Crystal record: TaW4C5 (P-6m2)

TaW4C5 was derived from NbW4N5 (P-6m2; itself made from WN by substitution) by replacing N by C, then replacing Nb by Ta.

We optimised the atoms and lattice with plane-wave PBEsol in VASP, keeping the symmetry. For comparison we relaxed it with the machine-learned potential MACE-MPA-0.

Computing times, on virtual CPUs of a shared server
Method | k-points | One run
PBEsol (VASP) | 13×13×2 | 4.2 min on 1 CPU
r2SCAN (VASP) | 13×13×2 | 5.2 min on 4 CPUs
MACE-MPA-0 | n/a | under 1 s on 1 CPU
One run is the wall time to compute the 10-atom cell from scratch, at fixed geometry with those k-points, plus any analysis of its bands, orbitals and charges, which differs between methods.

The density of states is a broadened average over interpolated bands, and can be 20% or more from the value at the Fermi level itself. The formation energy's elemental references include diamond-cubic C.

The crystal is hexagonal (P-6m2). Its primitive cell in POSCAR format:
TaW4C5
1.0
0 -2.5303 1.4609
0 2.5303 1.4609
-14.2013 0 0
C Ta W
5 1 4
Direct
0.6667 0.3333 0.6981
0.6667 0.3333 0.8947
0.6667 0.3333 0.1053
0.6667 0.3333 0.3019
0.6667 0.3333 0.5
0 0 0
0 0 0.7987
0 0 0.2013
0 0 0.4005
0 0 0.5995

Formation energy (eV/atom): PBEsol gives −0.240, MACE-MPA-0 gives −0.145
Volume per atom (Å³): PBEsol gives 10.50, MACE-MPA-0 gives 10.48
Bulk modulus (GPa): MACE-MPA-0 gives 456
Density of states at E_F (states/eV per atom): PBEsol gives 0.26

It has no band gap in PBEsol, and the states at the Fermi level are mainly W d and Ta d.

At 0 K, MACE-MPA-0 finds no imaginary vibration in a supercell of 40 atoms.